Relaxed structures: In4NP2As

One point defect at a time was put into In4NP2As: In vacancy (next to 2 As and 2 P); H interstitial. The perfect cell has 32 atoms. Its lattice was held, and the atoms relaxed.

A neutral In vacancy (next to 2 As and 2 P) in In4NP2As (Pmm2), 32-atom cell, relaxed in r2SCAN:
{"group": "Fmm2", "cell": {"a": 16.173, "b": 16.354, "c": 11.314}, "sites": [["As", "8d", 0.0866, 0, 0.0116], ["As", "8d", 0.1362, 0, 0.4988], ["In", "4a", 0, 0, 0.6325], ["In", "8b", 0.25, 0.25, 0.0937], ["In", "8c", 0, 0.2422, 0.0978], ["In", "8d", 0.2338, 0, 0.1463], ["In", "16e", 0.1207, 0.144, 0.3823], ["In", "16e", 0.1213, 0.1375, 0.8837], ["N", "16e", 0.1245, 0.2468, 0.9973], ["P", "8c", 0, 0.1225, 0.2432], ["P", "8c", 0, 0.1366, 0.7412], ["P", "16e", 0.2493, 0.1351, 0.2516]]}

A neutral In vacancy (next to 2 As and 2 P) in In4NP2As (Pmm2), 32-atom cell, relaxed in PBEsol:
{"group": "Fmm2", "cell": {"a": 16.079, "b": 16.294, "c": 11.277}, "sites": [["As", "8d", 0.0865, 0, 0.0204], ["As", "8d", 0.1353, 0, 0.4957], ["In", "4a", 0, 0, 0.6323], ["In", "8b", 0.25, 0.25, 0.0923], ["In", "8c", 0, 0.2431, 0.0983], ["In", "8d", 0.2368, 0, 0.147], ["In", "16e", 0.1197, 0.1444, 0.3791], ["In", "16e", 0.1212, 0.1362, 0.8871], ["N", "16e", 0.124, 0.2477, 0.9968], ["P", "8c", 0, 0.1188, 0.236], ["P", "8c", 0, 0.1357, 0.7432], ["P", "16e", 0.2498, 0.1356, 0.7517]]}

A neutral H interstitial in In4NP2As (Pmm2), 32-atom cell, relaxed in r2SCAN:
33
Lattice="-8.0867 0 -5.6569 8.0867 0 -5.6569 0 -8.1771 -5.6569" pbc="T T T"
P -2.034 -6.01 -12.71
P 2.034 -6.01 -12.71
In -4.043 -5.858 -11.193
In 4.043 -5.858 -11.193
In 0 -5.819 -11.222
In 0 -2.341 -11.214
N -4.015 -4.12 -9.878
N 0 -4.089 -9.912
N 4.015 -4.12 -9.878
As 0 -8.031 -9.775
As 0 -0.096 -9.845
In -5.998 -4.158 -8.791
In 5.998 -4.158 -8.791
In -1.984 -4.139 -8.844
In 1.984 -4.139 -8.844
In -2.09 -0.011 -8.314
In 2.09 -0.011 -8.314
P -2.02 -5.977 -7.05
P 2.02 -5.977 -7.05
P -6.056 -2.26 -7.072
P 6.056 -2.26 -7.072
P -2.09 -2.245 -7.098
P 2.09 -2.245 -7.098
In 0 -1.65 -5.926
In 0 -6.031 -5.527
In -4.068 -2.355 -5.493
In 4.068 -2.355 -5.493
H 0 -3.602 -4.734
As -4.014 -0.012 -4.283
As 4.014 -0.012 -4.283
N 0 -4.386 -4.073
In -2.088 -0.027 -2.57
In 2.088 -0.027 -2.57

A neutral H interstitial in In4NP2As (Pmm2), 32-atom cell, relaxed in PBEsol:
33
Lattice="-8.0397 0 -5.6387 8.0397 0 -5.6387 0 -8.1472 -5.6387" pbc="T T T"
P -2.021 -5.988 -12.672
P 2.021 -5.988 -12.672
In -4.019 -5.83 -11.16
In 0 -5.797 -11.185
In 4.019 -5.83 -11.16
In 0 -2.332 -11.178
N 0 -4.072 -9.878
N -3.993 -4.106 -9.839
N 3.993 -4.106 -9.839
As 0 -0.1 -9.808
As 0 -7.99 -9.729
In -5.97 -4.145 -8.767
In -1.971 -4.126 -8.817
In 1.971 -4.126 -8.817
In 5.97 -4.145 -8.767
In -2.083 -0.018 -8.278
In 2.083 -0.018 -8.278
P -6.02 -2.259 -7.05
P 6.02 -2.259 -7.05
P -2.082 -2.246 -7.074
P 2.082 -2.246 -7.074
P -2.006 -5.954 -7.029
P 2.006 -5.954 -7.029
In 0 -1.62 -5.912
In 0 -6.013 -5.506
In -4.047 -2.349 -5.472
In 4.047 -2.349 -5.472
H 0 -3.576 -4.742
As -3.99 -0.009 -4.279
As 3.99 -0.009 -4.279
N 0 -4.364 -4.067
In -2.085 -0.031 -2.552
In 2.085 -0.031 -2.552
